Crystal record: Ti3MoCo2Si2Ge (Imm2)

This crystal was built from Ti3MoCo2Si3 (Amm2; itself made from TiCoSi by substitution) by replacing 33.3% of the Si by Ge in an ordered pattern, then rearranging the Ge and Si atoms into a pattern of space group Imm2.

Method
Our DFT code relaxed the cell in r2SCAN, with our DFT code's soft PAW datasets, plane waves to 500 eV, Gaussian smearing of 0.1 eV. That geometry also served for the hybrid HSE06 (our DFT code).

Computing times, on virtual CPUs of a shared Intel Xeon server
Method | k-points | One run
r2SCAN (our DFT code) | 6×6×6 | 2.6 min on 2 CPUs
r2SCAN (VASP) | 6×6×6 | not given
HSE06 (our DFT code) | 6×6×6 | 4.1 min on 12 CPUs
HSE12 (our DFT code) | 6×6×6 | 3.4 min on 12 CPUs
PBEsol+DMFT (w2dynamics) | 6×6×6 | not given
One run is the wall time to compute the 18-atom cell from scratch, at fixed geometry with those k-points, plus any analysis of its bands, orbitals and charges, which differs between methods. DMFT's k-points and times are for primitive cells, which can have fewer atoms, and one run covers its bands and all the iterations of its loop.

A machine-learned potential finds that this structure, once disturbed, distorts and gains at least 7 meV per atom. The properties listed below are for a state with no moment on Co. HSE06 tends to make a metal's bands too wide and its moments too large, so a GGA is often nearer to measurement. The density of states is a broadened average over interpolated bands, and can be 20% or more from the value at the Fermi level itself. The k-mesh alone can make changes of about 3% in the density of states, so its trend here is hardly resolved.

Structure
The crystal is orthorhombic (Imm2). Its primitive cell in fractional coordinates:
a, b, c = 6.585, 6.899, 7.225 Å; α, β, γ = 118.52°, 117.11°, 90°
Ge 0.3102 0.8282 0.6564
Ge 0.6572 0.1753 0.3505
Si 0.3146 0.3276 0.6551
Si 0.6629 0.6759 0.3518
Si 0.0294 0.7515 0.0035
Si 0.0294 0.252 0.0035
Ti 0.9822 0.4497 0.403
Ti 0.9822 0.9533 0.403
Ti 0.4138 0.7467 0.0035
Ti 0.4138 0.2568 0.0035
Ti 0.5827 0.0502 0.6039
Ti 0.5827 0.5537 0.6039
Co 0.9957 0.8771 0.7541
Co 0.0127 0.3803 0.7605
Co 0.245 0.1264 0.2529
Co 0.2557 0.6232 0.2464
Mo 0.758 0.0017 0.0035
Mo 0.7569 0.5017 0.0035

Properties
Formation energy (eV/atom): r2SCAN gives −0.668
Volume per atom (Å³): r2SCAN gives 13.70
Density of states within 0.4 eV of E_F (states/eV per atom): r2SCAN gives 0.54, HSE06 gives 0.35

It has no band gap in r2SCAN, and the states at the Fermi level are mainly Ti d and Co d. It has none in HSE06 or HSE12 either. Dynamical mean-field theory (PBEsol+DMFT in w2dynamics; U = 7.3 eV and J = 0.88 eV on Co d; U = 3.2 eV and J = 0.53 eV on Mo d; U = 3.7 eV and J = 0.57 eV on Ti d) describes the paramagnet at 600 K. Such results depend on U and J. The paramagnet is a Fermi liquid. It has a mass enhancement of 1.3 and no large unscreened d moment.

Stability
At 0 K, the machine-learned potential MACE-MPA-0 finds it unstable, with imaginary vibration at the zone centre (down to 110i cm⁻¹).